Relaxed structures: Re2AgAl

In Re2AgAl, every Al atom was replaced by Zn, Ga or In. Each began in the structure of Re2AgAl, and the atoms and the lattice relaxed within its symmetry.

Re2AgAl (P4/mmm), unstable to distortion according to a learned potential, relaxed in PBEsol (Quantum ESPRESSO):
{"group": "P4/mmm", "cell": {"a": 2.935, "c": 6.815}, "sites": [["Ag", "1c", 0.5, 0.5, 0], ["Al", "1d", 0.5, 0.5, 0.5], ["Re", "2g", 0, 0, 0.2753]]}

Re2AgAl (P4/mmm), unstable to distortion according to a learned potential, relaxed in PBE (VASP):
{"group": "P4/mmm", "cell": {"a": 2.953, "c": 6.967}, "sites": [["Ag", "1c", 0.5, 0.5, 0], ["Al", "1d", 0.5, 0.5, 0.5], ["Re", "2g", 0, 0, 0.2783]]}

Re2AgZn (P4/mmm), unstable to distortion according to a learned potential, relaxed in PBEsol (Quantum ESPRESSO):
{"group": "P4/mmm", "cell": {"a": 2.611, "c": 8.659}, "sites": [["Ag", "1c", 0.5, 0.5, 0], ["Re", "2g", 0, 0, 0.2613], ["Zn", "1d", 0.5, 0.5, 0.5]]}

Re2AgZn (P4/mmm), unstable to distortion according to a learned potential, relaxed in PBE (VASP):
{"group": "P4/mmm", "cell": {"a": 2.632, "c": 8.849}, "sites": [["Ag", "1c", 0.5, 0.5, 0], ["Re", "2g", 0, 0, 0.2617], ["Zn", "1d", 0.5, 0.5, 0.5]]}

Re2AgGa (P4/mmm), unstable to distortion according to a learned potential, relaxed in PBEsol (Quantum ESPRESSO):
{"group": "P4/mmm", "cell": {"a": 2.986, "c": 6.6}, "sites": [["Ag", "1c", 0.5, 0.5, 0], ["Ga", "1d", 0.5, 0.5, 0.5], ["Re", "2g", 0, 0, 0.2792]]}

Re2AgGa (P4/mmm), unstable to distortion according to a learned potential, relaxed in PBE (VASP):
{"group": "P4/mmm", "cell": {"a": 3.04, "c": 6.632}, "sites": [["Ag", "1c", 0.5, 0.5, 0], ["Ga", "1d", 0.5, 0.5, 0.5], ["Re", "2g", 0, 0, 0.2831]]}

Re2AgIn (P4/mmm), unstable to distortion according to a learned potential, relaxed in PBEsol (Quantum ESPRESSO):
{"group": "P4/mmm", "cell": {"a": 2.726, "c": 8.743}, "sites": [["Ag", "1c", 0.5, 0.5, 0], ["In", "1d", 0.5, 0.5, 0.5], ["Re", "2g", 0, 0, 0.2446]]}

Re2AgIn (P4/mmm), unstable to distortion according to a learned potential, relaxed in PBE (VASP):
{"group": "P4/mmm", "cell": {"a": 2.752, "c": 8.916}, "sites": [["Ag", "1c", 0.5, 0.5, 0], ["In", "1d", 0.5, 0.5, 0.5], ["Re", "2g", 0, 0, 0.2456]]}

Re2AgIn (P4/mmm), held on the lattice of Re2AgAl, relaxed in r2SCAN (VASP):
{"group": "P4/mmm", "cell": {"a": 2.925, "c": 6.962}, "sites": [["Ag", "1c", 0.5, 0.5, 0], ["In", "1d", 0.5, 0.5, 0.5], ["Re", "2g", 0, 0, 0.239]]}

Re2AgIn (P4/mmm), held on the lattice of Re2AgAl, relaxed in PBEsol (Quantum ESPRESSO):
{"group": "P4/mmm", "cell": {"a": 2.935, "c": 6.814}, "sites": [["Ag", "1c", 0.5, 0.5, 0], ["In", "1d", 0.5, 0.5, 0.5], ["Re", "2g", 0, 0, 0.2408]]}

Re2AgIn (P4/mmm), held on the lattice of Re2AgAl, relaxed in PBE (VASP):
{"group": "P4/mmm", "cell": {"a": 2.953, "c": 6.968}, "sites": [["Ag", "1c", 0.5, 0.5, 0], ["In", "1d", 0.5, 0.5, 0.5], ["Re", "2g", 0, 0, 0.2388]]}
